Computed properties of H2MnFeO4 (Pmc21)

The starting structure is that of HFeO2 (Pnma), with half of the Fe replaced by Mn in one ordered arrangement.

We optimised the atoms and lattice with plane-wave r2SCAN in VASP, keeping the symmetry. For comparison we relaxed it with PBEsol (VASP).

Computing times, on virtual CPUs of a shared Intel Xeon server
Method | k-points | One run
r2SCAN (VASP) | 11×8×4 | not given
r2SCAN (GPAW) | 11×8×4 | 15 min on 8 CPUs
PBEsol (VASP) | 11×8×4 | not given
One run is the wall time to compute the 16-atom cell from scratch, at fixed geometry with those k-points, plus any analysis of its bands, orbitals and charges, which differs between methods.

A machine-learned potential finds that this structure, once disturbed, distorts and gains at least 15 meV per atom. r2SCAN tends to overstate a metal's moments. r2SCAN often misses the gap of magnetic compounds like this one. The formation energy's elemental references include antiferromagnetic fcc Mn. The density of states is a broadened average over interpolated bands, and can be 20% or more from the value at the Fermi level itself. Bulk H2MnFeO4 was computed with one antiparallel order, which can lower its symmetry. At its relaxed geometry under PBEsol, the parallel order ends about 435 meV per magnetic atom higher, and no other order was tried. The k-mesh alone can make changes of about 3% in the density of states, so its trend here is hardly resolved.

The crystal is orthorhombic, Pmc21 (No. 26), with a = 3.050 Å, b = 4.536 Å, c = 9.750 Å. Its sites are H 2b (1/2, 0.351, 0.418), 2a (0, 0.167, 0.589); O 2b (1/2, 0.557, 0.451), 2a (0, 0.541, 0.198), 2b (1/2, 0.067, 0.298), 2a (0, 0.040, 0.054); Mn 2b (1/2, 0.292, 0.141); Fe 2a (0, 0.194, 0.850).

At 0 K, the machine-learned potential PET-OMat-S finds it unstable, with imaginary vibration at the zone centre (down to 354i cm⁻¹).

Property | Method and value
Formation energy (eV/atom) | r2SCAN gives −1.578, PBEsol gives −1.375
Spin moment per atom (μB) | r2SCAN gives 0.12, PBEsol gives 0.13
Volume per atom (Å³) | r2SCAN gives 8.43, PBEsol gives 8.00
Density of states within 0.4 eV of E_F (states/eV per atom) | r2SCAN gives 0.23, PBEsol gives 0.40

It has no band gap in r2SCAN, and the states at the Fermi level are mainly Fe d and Mn d.